Relaxed structures: Zr2TiN3

In Zr2TiN3, every Ti atom was replaced by V, Mo or Hf. Each began in the structure of Zr2TiN3, and the atoms and the lattice relaxed within its symmetry.

Zr2MoN3 (Immm), unstable to distortion according to a learned potential, relaxed in PBEsol (VASP):
{"group": "Immm", "cell": {"a": 3.148, "b": 4.48, "c": 9.484}, "sites": [["Mo", "2d", 0, 0.5, 0], ["N", "2a", 0, 0, 0], ["N", "4i", 0, 0, 0.3321], ["Zr", "4j", 0, 0.5, 0.3388]]}

Zr2HfN3 (Immm), held on the lattice of Zr2TiN3, relaxed in PBEsol (VASP):
{"group": "Immm", "cell": {"a": 3.148, "b": 4.464, "c": 9.434}, "sites": [["Hf", "2d", 0, 0.5, 0], ["N", "2a", 0, 0, 0], ["N", "4i", 0, 0, 0.3383], ["Zr", "4j", 0, 0.5, 0.3319]]}
